Crystal record: Ba3HfGeO7 (I4mm)

This crystal was modelled from Sr3HfTiO7 (I4mm; itself made from Sr3Ti2O7 by substitution) by replacing Ti by Ge, then replacing Sr by Ba.

We optimised the atoms and lattice with plane-wave r2SCAN in VASP, keeping the symmetry. We then ran the hybrid HSE06 (VASP) on the result. For comparison we relaxed it with PBEsol (Quantum ESPRESSO).

Computing times, on virtual CPUs of a shared Intel Xeon server
Method | k-points | One run
r2SCAN (VASP) | 6×6×6 | not given
PBEsol (Quantum ESPRESSO) | 6×6×6 | 3.7 min on 8 CPUs
SCAN (VASP) | 6×6×6 | not given
HSE06 (VASP) | 3×3×3 | not given
One run is the wall time to compute the 12-atom cell from scratch, at fixed geometry with those k-points, plus any analysis of its bands, orbitals and charges, which differs between methods.

A machine-learned potential finds that this structure, once disturbed, distorts and gains at least 5 meV per atom.

data_Ba3HfGeO7
_symmetry_space_group_name_H-M 'I4mm'
_symmetry_Int_Tables_number 107
_cell_length_a 4.096
_cell_length_b 4.096
_cell_length_c 21.152
_cell_angle_alpha 90
_cell_angle_beta 90
_cell_angle_gamma 90
loop_
_atom_site_label
_atom_site_fract_x
_atom_site_fract_y
_atom_site_fract_z
O1 0 0.5 0.0949
O2 0 0 0.1832
O3 0 0 0.0076
O4 0 0.5 0.4059
O5 0 0 0.8085
Ge1 0 0 0.0957
Ba1 0 0 0.6801
Ba2 0 0 0.5058
Ba3 0 0 0.3117
Hf1 0 0 0.9057

At 0 K, the machine-learned potential MACE-MPA-0 finds it unstable, with imaginary vibration at the zone centre (down to 180i cm⁻¹).

Method | Band gap (eV) | Formation energy (eV/atom) | Volume per atom (Å³) | Harmonic-mean electron mass (m_e)
r2SCAN | 2.99 | −3.062 | 14.78 | 0.623
HSE06 | 4.04 | n/a | n/a | n/a
PBEsol | 2.44 | −2.853 | 14.71 | n/a

In r2SCAN the gap is indirect; the valence edge is mainly O p; the conduction edge is mainly Ge s and O p.